Nb2P (Pnma)

Nb2P was modelled from V2P (Pnma) by replacing V by Nb.

GPAW relaxed the cell in PBEsol, with GPAW's PBE PAW data sets, plane waves to 550 eV, Gaussian smearing of 0.1 eV. A copy was also relaxed with the machine-learned potential PET-OMat-S and r2SCAN (VASP).

Computing times, on virtual CPUs of a shared Intel Xeon server
Method | k-points | One run
PBEsol (GPAW) | 5×10×4 | 2.4 min on 6 CPUs
r2SCAN (VASP) | 5×10×4 | not given
PET-OMat-S | n/a | under 1 s on 1 CPU
One run is the wall time to compute the 12-atom cell from scratch, at fixed geometry with those k-points, plus any analysis of its bands, orbitals and charges, which differs between methods.

The formation energy's elemental references include orthorhombic P. The density of states is a broadened average over interpolated bands, and can be 20% or more from the value at the Fermi level itself.

{"space_group": "Pnma (No. 62)", "abc_angstrom": [6.63, 3.425, 8.171], "angles": [90, 90, 90], "sites": [["P", "4c", 0.2621, 0.25, 0.1481], ["Nb", "4c", 0.0298, 0.25, 0.8306], ["Nb", "4c", 0.1471, 0.25, 0.4419]]}

At 0 K, PET-OMat-S finds no imaginary vibration in a supercell of 24 atoms.

Property | Method and value
Formation energy (eV/atom) | PBEsol gives −0.887, PET-OMat-S gives −0.795, r2SCAN gives −0.873
Volume per atom (Å³) | PBEsol gives 15.46, PET-OMat-S gives 16.05, r2SCAN gives 15.82
Bulk modulus (GPa) | PET-OMat-S gives 194
Density of states within 0.4 eV of E_F (states/eV per atom) | PBEsol gives 0.61, r2SCAN gives 0.57

It has no band gap in PBEsol, and the states at the Fermi level are mainly Nb d.